Relaxed structures: Pt2In3

In Pt2In3, a fraction x of the In atoms was replaced by Al. Every composition used one cell of 10 atoms with 6 of these sites, and the atoms and the lattice relaxed.

Pt2In3 (C2/m), relaxed in r2SCAN:
{"group": "C2/m", "cell": {"a": 7.909, "b": 4.572, "c": 5.563, "beta": 90.02}, "sites": [["In", "2a", 0, 0, 0], ["In", "4i", 0.1668, 0.5, 0.3489], ["Pt", "4i", 0.1663, 0.5, 0.8371]]}

Pt2In3 (C2/m), relaxed in PBEsol:
{"group": "C2/m", "cell": {"a": 7.874, "b": 4.551, "c": 5.53, "beta": 90.01}, "sites": [["In", "2a", 0, 0, 0], ["In", "4i", 0.1668, 0.5, 0.3505], ["Pt", "4i", 0.1664, 0.5, 0.8403]]}

Pt2In3 (C2/m), relaxed in HSE06:
{"group": "C2/m", "cell": {"a": 7.916, "b": 4.575, "c": 5.543, "beta": 90.01}, "sites": [["In", "2a", 0, 0, 0], ["In", "4i", 0.1668, 0.5, 0.3511], ["Pt", "4i", 0.1664, 0.5, 0.8417]]}

Pt2AlIn2 (Cm), relaxed in r2SCAN:
{"group": "Cm", "cell": {"a": 7.769, "b": 4.492, "c": 5.413, "beta": 90.04}, "sites": [["Al", "2a", 0.1666, 0.5, 0.3432], ["In", "2a", 0.0001, 0, 0.0151], ["In", "2a", 0.3329, 0, 0.6482], ["Pt", "2a", 0.1664, 0.5, 0.825], ["Pt", "2a", 0.334, 0, 0.1685]]}

Pt2AlIn2 (Cm), relaxed in PBEsol:
{"group": "Cm", "cell": {"a": 7.741, "b": 4.477, "c": 5.387, "beta": 90.04}, "sites": [["Al", "2a", 0.1666, 0.5, 0.344], ["In", "2a", 0.0002, 0, 0.0137], ["In", "2a", 0.3328, 0, 0.6474], ["Pt", "2a", 0.1664, 0.5, 0.8285], ["Pt", "2a", 0.3341, 0, 0.1664]]}

Pt2AlIn2 (Cm), relaxed in HSE06:
{"group": "Cm", "cell": {"a": 7.779, "b": 4.498, "c": 5.388, "beta": 90.05}, "sites": [["Al", "2a", 0.1665, 0.5, 0.3447], ["In", "2a", 0.0002, 0, 0.0144], ["In", "2a", 0.3328, 0, 0.6462], ["Pt", "2a", 0.1663, 0.5, 0.8305], ["Pt", "2a", 0.3341, 0, 0.1642]]}

Pt4Al3In3 (Cm), relaxed in PBEsol:
{"group": "Cm", "cell": {"a": 13.275, "b": 4.317, "c": 7.502, "beta": 124.35}, "sites": [["Al", "2a", 0.0017, 0, 0.0015], ["Al", "2a", 0.0036, 0.5, 0.5039], ["Al", "2a", 0.1719, 0, 0.5053], ["In", "2a", 0.1775, 0.5, 0.0127], ["In", "2a", 0.3202, 0.5, 0.4903], ["In", "2a", 0.3212, 0, 0.9837], ["Pt", "2a", 0.0739, 0, 0.7314], ["Pt", "2a", 0.0774, 0.5, 0.2537], ["Pt", "2a", 0.4206, 0, 0.7542], ["Pt", "2a", 0.432, 0.5, 0.2634]]}

Pt4Al3In3 (Cm), relaxed in HSE06:
{"group": "Cm", "cell": {"a": 13.306, "b": 4.329, "c": 7.524, "beta": 124.38}, "sites": [["Al", "2a", 0.3289, 0.5, 0.4955], ["Al", "2a", 0.4959, 0, 0.4961], ["Al", "2a", 0.4985, 0.5, 0.9983], ["In", "2a", 0.1787, 0.5, 0.0168], ["In", "2a", 0.1798, 0, 0.5089], ["In", "2a", 0.3226, 0, 0.9874], ["Pt", "2a", 0.0677, 0, 0.7364], ["Pt", "2a", 0.0785, 0.5, 0.2446], ["Pt", "2a", 0.4228, 0, 0.7467], ["Pt", "2a", 0.4266, 0.5, 0.2693]]}

Pt4Al5In (Cm), relaxed in PBEsol:
{"group": "Cm", "cell": {"a": 12.876, "b": 4.242, "c": 7.38, "beta": 124.94}, "sites": [["Al", "2a", 0.0041, 0.5, 0.5049], ["Al", "2a", 0.0044, 0, 0.0042], ["Al", "2a", 0.1737, 0, 0.5126], ["Al", "2a", 0.1758, 0.5, 0.0031], ["Al", "2a", 0.3234, 0, 0.9897], ["In", "2a", 0.3198, 0.5, 0.4846], ["Pt", "2a", 0.0718, 0.5, 0.2419], ["Pt", "2a", 0.0871, 0, 0.753], ["Pt", "2a", 0.4171, 0.5, 0.2411], ["Pt", "2a", 0.4228, 0, 0.765]]}

Pt4Al5In (Cm), relaxed in HSE06:
{"group": "Cm", "cell": {"a": 12.888, "b": 4.251, "c": 7.394, "beta": 125.01}, "sites": [["Al", "2a", 0.0044, 0.5, 0.504], ["Al", "2a", 0.0044, 0, 0.0041], ["Al", "2a", 0.1736, 0, 0.834], ["Al", "2a", 0.176, 0.5, 0.3498], ["Al", "2a", 0.3233, 0, 0.6572], ["In", "2a", 0.3194, 0.5, 0.1545], ["Pt", "2a", 0.0711, 0.5, 0.9006], ["Pt", "2a", 0.0866, 0, 0.421], ["Pt", "2a", 0.4174, 0.5, 0.593], ["Pt", "2a", 0.4239, 0, 0.0819]]}

Pt2Al3 (C2/m), relaxed in r2SCAN:
{"group": "C2/m", "cell": {"a": 7.297, "b": 4.211, "c": 5.187, "beta": 90.06}, "sites": [["Al", "2a", 0, 0, 0], ["Al", "4i", 0.1667, 0.5, 0.3528], ["Pt", "4i", 0.1666, 0.5, 0.8341]]}

Pt2Al3 (C2/m), relaxed in PBEsol:
{"group": "C2/m", "cell": {"a": 7.285, "b": 4.206, "c": 5.18, "beta": 90.06}, "sites": [["Al", "2a", 0, 0, 0], ["Al", "4i", 0.1667, 0.5, 0.3534], ["Pt", "4i", 0.1666, 0.5, 0.8357]]}

Pt2Al3 (C2/m), relaxed in HSE06:
{"group": "C2/m", "cell": {"a": 7.296, "b": 4.212, "c": 5.176, "beta": 90.04}, "sites": [["Al", "2a", 0, 0, 0], ["Al", "4i", 0.1666, 0.5, 0.354], ["Pt", "4i", 0.1666, 0.5, 0.8369]]}
